Relaxed structures: ZnSe

Biaxial strain was applied to ZnSe in the (0001) plane. Positive strain is tensile. The atoms and the rest of the lattice relaxed, so that the only stress is the imposed one.

ZnSe (P63mc), -0.75% biaxial strain in the (0001) plane, relaxed in PBE+D3(BJ) (GPAW):
{"group": "P6_3mc", "cell": {"a": 3.96, "c": 6.595}, "sites": [["Se", "2b", "1/3", "2/3", 0.3731], ["Zn", "2b", "1/3", "2/3", 0.0019]]}

ZnSe (P63mc), -0.75% biaxial strain in the (0001) plane, relaxed in rSCAN (GPAW):
{"group": "P6_3mc", "cell": {"a": 3.959, "c": 6.584}, "sites": [["Se", "2b", "1/3", "2/3", 0.3734], ["Zn", "2b", "1/3", "2/3", 0.0016]]}

ZnSe (P63mc), +0.75% biaxial strain in the (0001) plane, relaxed in PBE+D3(BJ) (GPAW):
{"group": "P6_3mc", "cell": {"a": 4.02, "c": 6.535}, "sites": [["Se", "2b", "1/3", "2/3", 0.3754], ["Zn", "2b", "1/3", "2/3", 0.9996]]}

ZnSe (P63mc), +0.75% biaxial strain in the (0001) plane, relaxed in rSCAN (GPAW):
{"group": "P6_3mc", "cell": {"a": 4.019, "c": 6.529}, "sites": [["Se", "2b", "1/3", "2/3", 0.3754], ["Zn", "2b", "1/3", "2/3", 0.9996]]}

ZnSe (P63mc), +1.5% biaxial strain in the (0001) plane, relaxed in PBE+D3(BJ) (GPAW):
{"group": "P6_3mc", "cell": {"a": 4.05, "c": 6.506}, "sites": [["Se", "2b", "1/3", "2/3", 0.3765], ["Zn", "2b", "1/3", "2/3", 0.9985]]}

ZnSe (P63mc), +1.5% biaxial strain in the (0001) plane, relaxed in rSCAN (GPAW):
{"group": "P6_3mc", "cell": {"a": 4.049, "c": 6.501}, "sites": [["Se", "2b", "1/3", "2/3", 0.3764], ["Zn", "2b", "1/3", "2/3", 0.9986]]}

ZnSe (P63mc), +1.5% biaxial strain in the (0001) plane, other dimensions held, relaxed in PBE+D3(BJ) (GPAW):
{"group": "P6_3mc", "cell": {"a": 4.05, "c": 6.565}, "sites": [["Se", "2b", "1/3", "2/3", 0.3757], ["Zn", "2b", "1/3", "2/3", 0.9993]]}

ZnSe (P63mc), +1.5% biaxial strain in the (0001) plane, other dimensions held, relaxed in rSCAN (GPAW):
{"group": "P6_3mc", "cell": {"a": 4.049, "c": 6.556}, "sites": [["Se", "2b", "1/3", "2/3", 0.3757], ["Zn", "2b", "1/3", "2/3", 0.9993]]}
